Relaxed structures: Li3Co2NiO6

Biaxial strain was applied to Li3Co2NiO6 in the (001) plane. Positive strain is tensile. Indices refer to the conventional cell of the ordered crystal (C2/m). The atoms and the rest of the lattice relaxed, so that the only stress is the imposed one.

Li3Co2NiO6 (C2/m), -1.6% biaxial strain in the (001) plane, spin-polarized, relaxed in PBEsol (VASP):
{"group": "C2/m", "cell": {"a": 12.279, "b": 2.763, "c": 5.711, "beta": 102.35}, "sites": [["Co", "4i", 0.1683, 0, 0.8338], ["Li", "2b", 0, 0.5, 0], ["Li", "4i", 0.1668, 0, 0.3392], ["Ni", "2d", 0, 0.5, 0.5], ["O", "4i", 0.0112, 0, 0.7373], ["O", "4i", 0.1688, 0.5, 0.6089], ["O", "4i", 0.1732, 0.5, 0.0644]]}

Li3Co2NiO6 (C2/m), -0.8% biaxial strain in the (001) plane, spin-polarized, relaxed in PBEsol (VASP):
{"group": "C2/m", "cell": {"a": 12.379, "b": 2.786, "c": 5.676, "beta": 102.54}, "sites": [["Co", "4i", 0.1684, 0, 0.8337], ["Li", "2b", 0, 0.5, 0], ["Li", "4i", 0.1675, 0, 0.3395], ["Ni", "2d", 0, 0.5, 0.5], ["O", "4i", 0.0122, 0, 0.7378], ["O", "4i", 0.1682, 0.5, 0.6081], ["O", "4i", 0.174, 0.5, 0.0647]]}

Li3Co2NiO6 (C2/m), +0.8% biaxial strain in the (001) plane, spin-polarized, relaxed in PBEsol (VASP):
{"group": "C2/m", "cell": {"a": 12.579, "b": 2.831, "c": 5.611, "beta": 102.95}, "sites": [["Co", "4i", 0.1686, 0, 0.8334], ["Li", "2b", 0, 0.5, 0], ["Li", "4i", 0.1691, 0, 0.3401], ["Ni", "2d", 0, 0.5, 0.5], ["O", "4i", 0.0143, 0, 0.7389], ["O", "4i", 0.167, 0.5, 0.6064], ["O", "4i", 0.1755, 0.5, 0.0653]]}

Li3Co2NiO6 (C2/m), +1.6% biaxial strain in the (001) plane, spin-polarized, relaxed in PBEsol (VASP):
{"group": "C2/m", "cell": {"a": 12.679, "b": 2.853, "c": 5.581, "beta": 103.17}, "sites": [["Co", "4i", 0.1687, 0, 0.8333], ["Li", "2b", 0, 0.5, 0], ["Li", "4i", 0.17, 0, 0.3403], ["Ni", "2d", 0, 0.5, 0.5], ["O", "4i", 0.0155, 0, 0.7394], ["O", "4i", 0.1664, 0.5, 0.6055], ["O", "4i", 0.1763, 0.5, 0.0655]]}

Li3Co2NiO6 (C2/m), +1.6% biaxial strain in the (001) plane, other dimensions held, spin-polarized, relaxed in PBEsol (VASP):
{"group": "C2/m", "cell": {"a": 12.679, "b": 2.853, "c": 5.647, "beta": 102.93}, "sites": [["Co", "4i", 0.1688, 0, 0.8334], ["Li", "2b", 0, 0.5, 0], ["Li", "4i", 0.17, 0, 0.341], ["Ni", "2d", 0, 0.5, 0.5], ["O", "4i", 0.0155, 0, 0.7377], ["O", "4i", 0.1669, 0.5, 0.6078], ["O", "4i", 0.1761, 0.5, 0.0638]]}
